Relaxed structures: HfWZn4

In HfWZn4, every Zn atom was replaced by Cu, Ga or In. Each began in the structure of HfWZn4, and the atoms and the lattice relaxed within its symmetry.

HfWZn4 (F-43m), relaxed in LDA (VASP):
{"group": "F-43m", "cell": {"a": 6.958}, "sites": [["Hf", "4a", 0, 0, 0], ["W", "4c", 0.25, 0.25, 0.25], ["Zn", "16e", 0.1244, 0.1244, 0.6244]]}

HfWZn4 (F-43m), relaxed in HSE03 (our DFT code):
{"group": "F-43m", "cell": {"a": 7.115}, "sites": [["Hf", "4a", 0, 0, 0], ["W", "4c", 0.25, 0.25, 0.25], ["Zn", "16e", 0.1243, 0.1243, 0.6243]]}

HfWZn4 (F-43m), relaxed in HSE06 (our DFT code):
{"group": "F-43m", "cell": {"a": 7.109}, "sites": [["Hf", "4a", 0, 0, 0], ["W", "4c", 0.25, 0.25, 0.25], ["Zn", "16e", 0.1242, 0.1242, 0.6242]]}

HfWCu4 (F-43m), spin-polarized, relaxed in PBEsol (our DFT code):
{"group": "F-43m", "cell": {"a": 6.846}, "sites": [["Cu", "16e", 0.1244, 0.1244, 0.6244], ["Hf", "4a", 0, 0, 0], ["W", "4c", 0.25, 0.25, 0.25]]}

HfWCu4 (F-43m), spin-polarized, relaxed in LDA (VASP) (doubtful):
{"group": "F-43m", "cell": {"a": 6.78}, "sites": [["Cu", "16e", 0.1244, 0.1244, 0.6244], ["Hf", "4a", 0, 0, 0], ["W", "4c", 0.25, 0.25, 0.25]]}

HfWCu4 (F-43m), spin-polarized, relaxed in HSE03 (our DFT code) (doubtful):
{"group": "F-43m", "cell": {"a": 6.968}, "sites": [["Cu", "16e", 0.1247, 0.1247, 0.6247], ["Hf", "4a", 0, 0, 0], ["W", "4c", 0.25, 0.25, 0.25]]}

HfWCu4 (F-43m), spin-polarized, relaxed in HSE06 (our DFT code) (doubtful):
{"group": "F-43m", "cell": {"a": 6.969}, "sites": [["Cu", "16e", 0.1247, 0.1247, 0.6247], ["Hf", "4a", 0, 0, 0], ["W", "4c", 0.25, 0.25, 0.25]]}

HfWGa4 (F-43m), unstable to distortion according to a learned potential, relaxed in PBEsol (our DFT code):
{"group": "F-43m", "cell": {"a": 7.181}, "sites": [["Ga", "16e", 0.125, 0.125, 0.625], ["Hf", "4a", 0, 0, 0], ["W", "4c", 0.25, 0.25, 0.25]]}

HfWGa4 (F-43m), unstable to distortion according to a learned potential, relaxed in LDA (VASP):
{"group": "F-43m", "cell": {"a": 7.11}, "sites": [["Ga", "16e", 0.125, 0.125, 0.625], ["Hf", "4a", 0, 0, 0], ["W", "4c", 0.25, 0.25, 0.25]]}

HfWGa4 (F-43m), unstable to distortion according to a learned potential, relaxed in HSE03 (our DFT code):
{"group": "F-43m", "cell": {"a": 7.235}, "sites": [["Ga", "16e", 0.1251, 0.1251, 0.6251], ["Hf", "4a", 0, 0, 0], ["W", "4c", 0.25, 0.25, 0.25]]}

HfWGa4 (F-43m), unstable to distortion according to a learned potential, relaxed in HSE06 (our DFT code):
{"group": "F-43m", "cell": {"a": 7.226}, "sites": [["Ga", "16e", 0.1251, 0.1251, 0.6251], ["Hf", "4a", 0, 0, 0], ["W", "4c", 0.25, 0.25, 0.25]]}

HfWIn4 (F-43m), unstable to distortion according to a learned potential, relaxed in PBEsol (our DFT code):
{"group": "F-43m", "cell": {"a": 7.896}, "sites": [["Hf", "4a", 0, 0, 0], ["In", "16e", 0.1249, 0.1249, 0.6249], ["W", "4c", 0.25, 0.25, 0.25]]}

HfWIn4 (F-43m), unstable to distortion according to a learned potential, relaxed in LDA (VASP):
{"group": "F-43m", "cell": {"a": 7.816}, "sites": [["Hf", "4a", 0, 0, 0], ["In", "16e", 0.1249, 0.1249, 0.6249], ["W", "4c", 0.25, 0.25, 0.25]]}

HfWIn4 (F-43m), unstable to distortion according to a learned potential, relaxed in HSE03 (our DFT code):
{"group": "F-43m", "cell": {"a": 7.95}, "sites": [["Hf", "4a", 0, 0, 0], ["In", "16e", 0.125, 0.125, 0.625], ["W", "4c", 0.25, 0.25, 0.25]]}

HfWIn4 (F-43m), unstable to distortion according to a learned potential, relaxed in HSE06 (our DFT code):
{"group": "F-43m", "cell": {"a": 7.937}, "sites": [["Hf", "4a", 0, 0, 0], ["In", "16e", 0.125, 0.125, 0.625], ["W", "4c", 0.25, 0.25, 0.25]]}

HfWCu4 (F-43m), held on the lattice of HfWZn4, spin-polarized, relaxed in r2SCAN (our DFT code):
{"group": "F-43m", "cell": {"a": 7.06}, "sites": [["Cu", "16e", 0.1247, 0.1247, 0.6247], ["Hf", "4a", 0, 0, 0], ["W", "4c", 0.25, 0.25, 0.25]]}

HfWCu4 (F-43m), held on the lattice of HfWZn4, spin-polarized, relaxed in PBEsol (our DFT code):
{"group": "F-43m", "cell": {"a": 7.024}, "sites": [["Cu", "16e", 0.1244, 0.1244, 0.6244], ["Hf", "4a", 0, 0, 0], ["W", "4c", 0.25, 0.25, 0.25]]}

HfWCu4 (F-43m), held on the lattice of HfWZn4, spin-polarized, relaxed in LDA (VASP) (doubtful):
{"group": "F-43m", "cell": {"a": 6.958}, "sites": [["Cu", "16e", 0.1243, 0.1243, 0.6243], ["Hf", "4a", 0, 0, 0], ["W", "4c", 0.25, 0.25, 0.25]]}

HfWCu4 (F-43m), held on the lattice of HfWZn4, spin-polarized, relaxed in HSE03 (our DFT code) (doubtful):
{"group": "F-43m", "cell": {"a": 7.115}, "sites": [["Cu", "16e", 0.1246, 0.1246, 0.6246], ["Hf", "4a", 0, 0, 0], ["W", "4c", 0.25, 0.25, 0.25]]}

HfWCu4 (F-43m), held on the lattice of HfWZn4, spin-polarized, relaxed in HSE06 (our DFT code) (doubtful):
{"group": "F-43m", "cell": {"a": 7.109}, "sites": [["Cu", "16e", 0.1245, 0.1245, 0.6245], ["Hf", "4a", 0, 0, 0], ["W", "4c", 0.25, 0.25, 0.25]]}
